Relaxed structures: Mg3Pt2Au

One point defect at a time was put into Mg3Pt2Au: Pt vacancy; Au vacancy; Mg-on-Au antisite. The perfect cell has 54 atoms. Its lattice was held, and the atoms relaxed.

Mg3Pt2Au (P4/mmm), relaxed in r2SCAN:
{"group": "P4/mmm", "cell": {"a": 3.024, "c": 10.567}, "sites": [["Au", "1d", 0.5, 0.5, 0.5], ["Mg", "1a", 0, 0, 0], ["Mg", "2g", 0, 0, 0.3202], ["Pt", "2h", 0.5, 0.5, 0.1622]]}

Mg3Pt2Au (P4/mmm), relaxed in PBEsol:
{"group": "P4/mmm", "cell": {"a": 3.004, "c": 10.613}, "sites": [["Au", "1d", 0.5, 0.5, 0.5], ["Mg", "1a", 0, 0, 0], ["Mg", "2g", 0, 0, 0.3212], ["Pt", "2h", 0.5, 0.5, 0.1625]]}

A neutral Pt vacancy in Mg3Pt2Au (P4/mmm), 54-atom cell, relaxed in r2SCAN:
{"group": "P4mm", "cell": {"a": 9.073, "c": 10.567}, "sites": [["Au", "1a", 0, 0, 0.4938], ["Au", "4d", 0.3333, 0.3333, 0.5003], ["Au", "4e", 0, 0.3341, 0.4988], ["Mg", "1b", 0.5, 0.5, 0.0022], ["Mg", "1b", 0.5, 0.5, 0.318], ["Mg", "1b", 0.5, 0.5, 0.68], ["Mg", "4d", 0.165, 0.165, 0.318], ["Mg", "4d", 0.1653, 0.1653, 0.0022], ["Mg", "4d", 0.1666, 0.1666, 0.6786], ["Mg", "4f", 0.1656, 0.5, 0.6798], ["Mg", "4f", 0.1676, 0.5, 0.9995], ["Mg", "4f", 0.1677, 0.5, 0.3217], ["Pt", "1a", 0, 0, 0.8383], ["Pt", "4d", 0.331, 0.331, 0.1623], ["Pt", "4d", 0.3334, 0.3334, 0.8381], ["Pt", "4e", 0, 0.3326, 0.8394], ["Pt", "4e", 0, 0.334, 0.1626]]}

A neutral Pt vacancy in Mg3Pt2Au (P4/mmm), 54-atom cell, relaxed in PBEsol:
{"group": "P4mm", "cell": {"a": 9.011, "c": 10.613}, "sites": [["Au", "1a", 0, 0, 0.4948], ["Au", "4d", 0.3331, 0.3331, 0.5006], ["Au", "4e", 0, 0.3334, 0.4984], ["Mg", "1b", 0.5, 0.5, 0.0015], ["Mg", "1b", 0.5, 0.5, 0.3197], ["Mg", "1b", 0.5, 0.5, 0.6793], ["Mg", "4d", 0.1647, 0.1647, 0.3176], ["Mg", "4d", 0.1651, 0.1651, 0.0032], ["Mg", "4d", 0.1665, 0.1665, 0.6779], ["Mg", "4f", 0.1654, 0.5, 0.6791], ["Mg", "4f", 0.1678, 0.5, 0.9991], ["Mg", "4f", 0.1681, 0.5, 0.3229], ["Pt", "1a", 0, 0, 0.8382], ["Pt", "4d", 0.3315, 0.3315, 0.1625], ["Pt", "4d", 0.3331, 0.3331, 0.8376], ["Pt", "4e", 0, 0.3321, 0.8394], ["Pt", "4e", 0, 0.3357, 0.1628]]}

A neutral Au vacancy in Mg3Pt2Au (P4/mmm), 54-atom cell, relaxed in r2SCAN:
{"group": "P4/mmm", "cell": {"a": 9.073, "c": 10.567}, "sites": [["Au", "4k", 0.333, 0.333, 0.5], ["Au", "4m", 0, 0.3318, 0.5], ["Mg", "1c", 0.5, 0.5, 0], ["Mg", "2h", 0.5, 0.5, 0.3221], ["Mg", "4j", 0.1668, 0.1668, 0], ["Mg", "4n", 0.1659, 0.5, 0], ["Mg", "8r", 0.166, 0.166, 0.3227], ["Mg", "8t", 0.167, 0.5, 0.3202], ["Pt", "2g", 0, 0, 0.164], ["Pt", "8r", 0.3335, 0.3335, 0.1625], ["Pt", "8s", 0, 0.333, 0.1632]]}

A neutral Au vacancy in Mg3Pt2Au (P4/mmm), 54-atom cell, relaxed in PBEsol:
{"group": "P4/mmm", "cell": {"a": 9.011, "c": 10.613}, "sites": [["Au", "4k", 0.3333, 0.3333, 0.5], ["Au", "4m", 0, 0.333, 0.5], ["Mg", "1c", 0.5, 0.5, 0], ["Mg", "2h", 0.5, 0.5, 0.3223], ["Mg", "4j", 0.1668, 0.1668, 0], ["Mg", "4n", 0.1659, 0.5, 0], ["Mg", "8r", 0.1656, 0.1656, 0.3243], ["Mg", "8t", 0.1669, 0.5, 0.321], ["Pt", "2g", 0, 0, 0.1639], ["Pt", "8r", 0.3332, 0.3332, 0.1627], ["Pt", "8s", 0, 0.3327, 0.1635]]}

A neutral Mg-on-Au antisite in Mg3Pt2Au (P4/mmm), 54-atom cell, relaxed in r2SCAN:
{"group": "P4/mmm", "cell": {"a": 9.073, "c": 10.567}, "sites": [["Au", "4k", 0.3321, 0.3321, 0.5], ["Au", "4m", 0, 0.319, 0.5], ["Mg", "1b", 0, 0, 0.5], ["Mg", "1c", 0.5, 0.5, 0], ["Mg", "2h", 0.5, 0.5, 0.3245], ["Mg", "4j", 0.1667, 0.1667, 0], ["Mg", "4n", 0.1677, 0.5, 0], ["Mg", "8r", 0.1706, 0.1706, 0.3125], ["Mg", "8t", 0.1658, 0.5, 0.3225], ["Pt", "2g", 0, 0, 0.1651], ["Pt", "8r", 0.3355, 0.3355, 0.1614], ["Pt", "8s", 0, 0.3364, 0.1604]]}

A neutral Mg-on-Au antisite in Mg3Pt2Au (P4/mmm), 54-atom cell, relaxed in PBEsol:
{"group": "P4/mmm", "cell": {"a": 9.011, "c": 10.613}, "sites": [["Au", "4k", 0.3317, 0.3317, 0.5], ["Au", "4m", 0, 0.3209, 0.5], ["Mg", "1b", 0, 0, 0.5], ["Mg", "1c", 0.5, 0.5, 0], ["Mg", "2h", 0.5, 0.5, 0.3253], ["Mg", "4j", 0.1668, 0.1668, 0], ["Mg", "4n", 0.1678, 0.5, 0], ["Mg", "8r", 0.1705, 0.1705, 0.3133], ["Mg", "8t", 0.1658, 0.5, 0.323], ["Pt", "2g", 0, 0, 0.1648], ["Pt", "8r", 0.3356, 0.3356, 0.1617], ["Pt", "8s", 0, 0.3362, 0.1606]]}
